Relaxed structures: LaNiIn

In LaNiIn, one Ni atom in 9 (6-fold site) was replaced by Co, Pd or Au. All runs used one cell of 27 atoms, in which the atoms and the lattice relaxed.

LaNiIn (P31m), relaxed in r2SCAN+rVV10:
{"group": "P31m", "cell": {"a": 7.549, "c": 4.011}, "sites": [["In", "3c", 0, 0.2408, 0.4999], ["La", "3c", 0, 0.5819, 0.0001], ["Ni", "1a", 0, 0, 0.9999], ["Ni", "2b", "1/3", "2/3", 0.5001]]}

LaNiIn (P31m), relaxed in HISS:
{"group": "P31m", "cell": {"a": 7.618, "c": 4.006}, "sites": [["In", "3c", 0, 0.2389, 0.4998], ["La", "3c", 0, 0.5815, 0.0003], ["Ni", "1a", 0, 0, 0.9996], ["Ni", "2b", "1/3", "2/3", 0.5]]}

Co substituting for Ni (6-fold site) in LaNiIn (P31m), 1 in 9, relaxed in r2SCAN:
{"group": "R3m", "cell": {"a": 13.152, "c": 12.067}, "sites": [["Co", "3a", 0, 0, 0.9994], ["In", "9b", 0.1595, 0.0797, 0.8328], ["In", "9b", 0.1595, 0.0797, 0.1667], ["In", "9b", 0.1614, 0.0807, 0.5003], ["La", "9b", 0.0537, 0.5269, 0.3333], ["La", "9b", 0.0552, 0.5276, 0.0004], ["La", "9b", 0.0566, 0.5283, 0.6664], ["Ni", "3a", 0, 0, 0.3355], ["Ni", "3a", 0, 0, 0.6649], ["Ni", "18c", 0.0001, 0.3329, 0.5]]}

Co substituting for Ni (6-fold site) in LaNiIn (P31m), 1 in 9, relaxed in PBEsol:
{"group": "R3m", "cell": {"a": 12.93, "c": 12.022}, "sites": [["Co", "3a", 0, 0, 0.9994], ["In", "9b", 0.161, 0.0805, 0.1666], ["In", "9b", 0.1611, 0.0805, 0.8329], ["In", "9b", 0.1627, 0.0813, 0.5004], ["La", "9b", 0.0546, 0.5273, 0.3333], ["La", "9b", 0.056, 0.528, 0.0003], ["La", "9b", 0.0572, 0.5286, 0.6664], ["Ni", "3a", 0, 0, 0.3351], ["Ni", "3a", 0, 0, 0.6653], ["Ni", "18c", 0.0001, 0.3331, 0.5]]}

Co substituting for Ni (6-fold site) in LaNiIn (P31m), 1 in 9, relaxed in r2SCAN+rVV10:
{"group": "R3m", "cell": {"a": 13.059, "c": 12.046}, "sites": [["Co", "3a", 0, 0, 0.9994], ["In", "9b", 0.1595, 0.0798, 0.8327], ["In", "9b", 0.1596, 0.0798, 0.1667], ["In", "9b", 0.1615, 0.0808, 0.5004], ["La", "9b", 0.0537, 0.5268, 0.3333], ["La", "9b", 0.0553, 0.5277, 0.0004], ["La", "9b", 0.0567, 0.5283, 0.6665], ["Ni", "3a", 0, 0, 0.3356], ["Ni", "3a", 0, 0, 0.6648], ["Ni", "18c", 0.0001, 0.333, 0.5001]]}

Co substituting for Ni (6-fold site) in LaNiIn (P31m), 1 in 9, relaxed in HISS:
{"group": "R3m", "cell": {"a": 13.172, "c": 12.032}, "sites": [["Co", "3a", 0, 0, 0.0012], ["In", "9b", 0.1577, 0.0788, 0.8329], ["In", "9b", 0.1596, 0.0798, 0.1684], ["In", "9b", 0.1605, 0.0802, 0.4985], ["La", "9b", 0.0535, 0.5267, 0.0002], ["La", "9b", 0.0542, 0.5271, 0.3325], ["La", "9b", 0.0601, 0.5301, 0.6673], ["Ni", "3a", 0, 0, 0.3343], ["Ni", "3a", 0, 0, 0.6643], ["Ni", "18c", 0.0007, 0.3348, 0.1667]]}

Co substituting for Ni (6-fold site) in LaNiIn (P31m), 1 in 9, relaxed in HSE06:
{"group": "R3m", "cell": {"a": 13.187, "c": 12.027}, "sites": [["Co", "3a", 0, 0, 0.0007], ["In", "9b", 0.159, 0.0795, 0.833], ["In", "9b", 0.1602, 0.0801, 0.1677], ["In", "9b", 0.1616, 0.0808, 0.4991], ["La", "9b", 0.0544, 0.5272, 0.3328], ["La", "9b", 0.0544, 0.5272, 0.0003], ["La", "9b", 0.0594, 0.5297, 0.667], ["Ni", "3a", 0, 0, 0.3347], ["Ni", "3a", 0, 0, 0.6644], ["Ni", "18c", 0.0005, 0.3344, 0.1667]]}

Pd substituting for Ni (6-fold site) in LaNiIn (P31m), 1 in 9, relaxed in r2SCAN:
{"group": "R3m", "cell": {"a": 13.189, "c": 12.143}, "sites": [["In", "9b", 0.1607, 0.0804, 0.501], ["In", "9b", 0.163, 0.0815, 0.1711], ["In", "9b", 0.163, 0.0815, 0.8277], ["La", "9b", 0.0527, 0.5264, 0.3326], ["La", "9b", 0.054, 0.527, 0.6679], ["La", "9b", 0.0561, 0.5281, 0.9998], ["Ni", "3a", 0, 0, 0.3344], ["Ni", "3a", 0, 0, 0.6659], ["Ni", "18c", 0.0009, 0.3338, 0.8333], ["Pd", "3a", 0, 0, 0.9993]]}

Pd substituting for Ni (6-fold site) in LaNiIn (P31m), 1 in 9, relaxed in PBEsol:
{"group": "R3m", "cell": {"a": 12.967, "c": 12.096}, "sites": [["In", "9b", 0.1622, 0.0811, 0.5012], ["In", "9b", 0.1642, 0.0821, 0.1708], ["In", "9b", 0.1644, 0.0822, 0.8278], ["La", "9b", 0.0533, 0.5267, 0.3326], ["La", "9b", 0.0545, 0.5273, 0.6678], ["La", "9b", 0.0569, 0.5284, 0.9999], ["Ni", "3a", 0, 0, 0.3346], ["Ni", "3a", 0, 0, 0.6659], ["Ni", "18c", 0.0006, 0.3338, "5/6"], ["Pd", "3a", 0, 0, 0.9992]]}

Pd substituting for Ni (6-fold site) in LaNiIn (P31m), 1 in 9, relaxed in r2SCAN+rVV10:
{"group": "R3m", "cell": {"a": 13.098, "c": 12.111}, "sites": [["In", "9b", 0.1609, 0.0804, 0.501], ["In", "9b", 0.1631, 0.0815, 0.171], ["In", "9b", 0.1631, 0.0816, 0.8277], ["La", "9b", 0.0528, 0.5264, 0.3326], ["La", "9b", 0.054, 0.527, 0.6679], ["La", "9b", 0.0562, 0.5281, 0.9998], ["Ni", "3a", 0, 0, 0.3345], ["Ni", "3a", 0, 0, 0.6659], ["Ni", "18c", 0.0008, 0.3338, 0.8333], ["Pd", "3a", 0, 0, 0.9993]]}

Pd substituting for Ni (6-fold site) in LaNiIn (P31m), 1 in 9, relaxed in HISS:
{"group": "R3m", "cell": {"a": 13.235, "c": 12.065}, "sites": [["In", "9b", 0.1605, 0.0803, 0.5018], ["In", "9b", 0.1614, 0.0807, 0.172], ["In", "9b", 0.1617, 0.0809, 0.8259], ["La", "9b", 0.0509, 0.5254, 0.3327], ["La", "9b", 0.0544, 0.5272, 0.6677], ["La", "9b", 0.0565, 0.5282, 0.0002], ["Ni", "3a", 0, 0, 0.3366], ["Ni", "3a", 0, 0, 0.6643], ["Ni", "18c", 0.0015, 0.334, 0.8333], ["Pd", "3a", 0, 0, 0.9985]]}

Pd substituting for Ni (6-fold site) in LaNiIn (P31m), 1 in 9, relaxed in HSE06:
{"group": "R3m", "cell": {"a": 13.246, "c": 12.066}, "sites": [["In", "9b", 0.1617, 0.0808, 0.5017], ["In", "9b", 0.1625, 0.0812, 0.1716], ["In", "9b", 0.1629, 0.0814, 0.8264], ["La", "9b", 0.0516, 0.5258, 0.3328], ["La", "9b", 0.0548, 0.5274, 0.6677], ["La", "9b", 0.0569, 0.5284, 0.0002], ["Ni", "3a", 0, 0, 0.3364], ["Ni", "3a", 0, 0, 0.6645], ["Ni", "18c", 0.0013, 0.334, 0.8333], ["Pd", "3a", 0, 0, 0.9985]]}

Au substituting for Ni (6-fold site) in LaNiIn (P31m), 1 in 9, relaxed in r2SCAN:
{"group": "R3m", "cell": {"a": 13.22, "c": 12.17}, "sites": [["Au", "3a", 0, 0, 0.9996], ["In", "9b", 0.1613, 0.0807, 0.5015], ["In", "9b", 0.1645, 0.0823, 0.8235], ["In", "9b", 0.1654, 0.0827, 0.1747], ["La", "9b", 0.0513, 0.5256, 0.3319], ["La", "9b", 0.054, 0.527, 0.6689], ["La", "9b", 0.0567, 0.5283, 0.9999], ["Ni", "3a", 0, 0, 0.3352], ["Ni", "3a", 0, 0, 0.6646], ["Ni", "18c", 0.0017, 0.3339, 0.8333]]}

Au substituting for Ni (6-fold site) in LaNiIn (P31m), 1 in 9, relaxed in PBEsol:
{"group": "R3m", "cell": {"a": 12.972, "c": 12.168}, "sites": [["Au", "3a", 0, 0, 0.9993], ["In", "9b", 0.1624, 0.0812, 0.5017], ["In", "9b", 0.1658, 0.0829, 0.8239], ["In", "9b", 0.1662, 0.0831, 0.174], ["La", "9b", 0.052, 0.526, 0.3319], ["La", "9b", 0.0538, 0.5269, 0.6688], ["La", "9b", 0.0575, 0.5288, 0.9998], ["Ni", "3a", 0, 0, 0.3351], ["Ni", "3a", 0, 0, 0.665], ["Ni", "18c", 0.0011, 0.3339, 0.8333]]}

Au substituting for Ni (6-fold site) in LaNiIn (P31m), 1 in 9, relaxed in r2SCAN+rVV10:
{"group": "R3m", "cell": {"a": 13.132, "c": 12.134}, "sites": [["Au", "3a", 0, 0, 0.9994], ["In", "9b", 0.1615, 0.0807, 0.5016], ["In", "9b", 0.1646, 0.0823, 0.8236], ["In", "9b", 0.1653, 0.0827, 0.1746], ["La", "9b", 0.0512, 0.5256, 0.3319], ["La", "9b", 0.0538, 0.5269, 0.6688], ["La", "9b", 0.0567, 0.5284, 0.9999], ["Ni", "3a", 0, 0, 0.3353], ["Ni", "3a", 0, 0, 0.6647], ["Ni", "18c", 0.0016, 0.3339, 0.8333]]}

Au substituting for Ni (6-fold site) in LaNiIn (P31m), 1 in 9, relaxed in HISS:
{"group": "R3m", "cell": {"a": 13.286, "c": 12.049}, "sites": [["Au", "3a", 0, 0, 0.999], ["In", "9b", 0.1619, 0.0809, 0.5022], ["In", "9b", 0.1632, 0.0816, 0.8215], ["In", "9b", 0.1638, 0.0819, 0.1759], ["La", "9b", 0.0488, 0.5244, 0.3321], ["La", "9b", 0.0544, 0.5272, 0.6682], ["La", "9b", 0.0568, 0.5284, 0.0003], ["Ni", "3a", 0, 0, 0.3383], ["Ni", "3a", 0, 0, 0.6621], ["Ni", "18c", 0.0025, 0.3342, 0.8333]]}

Au substituting for Ni (6-fold site) in LaNiIn (P31m), 1 in 9, relaxed in HSE06:
{"group": "R3m", "cell": {"a": 13.287, "c": 12.073}, "sites": [["Au", "3a", 0, 0, 0.999], ["In", "9b", 0.1626, 0.0813, 0.5021], ["In", "9b", 0.1642, 0.0821, 0.822], ["In", "9b", 0.1648, 0.0824, 0.1755], ["La", "9b", 0.0497, 0.5248, 0.3321], ["La", "9b", 0.0547, 0.5274, 0.6684], ["La", "9b", 0.0573, 0.5286, 0.0003], ["Ni", "3a", 0, 0, 0.3377], ["Ni", "3a", 0, 0, 0.6625], ["Ni", "18c", 0.0022, 0.3342, 0.8333]]}
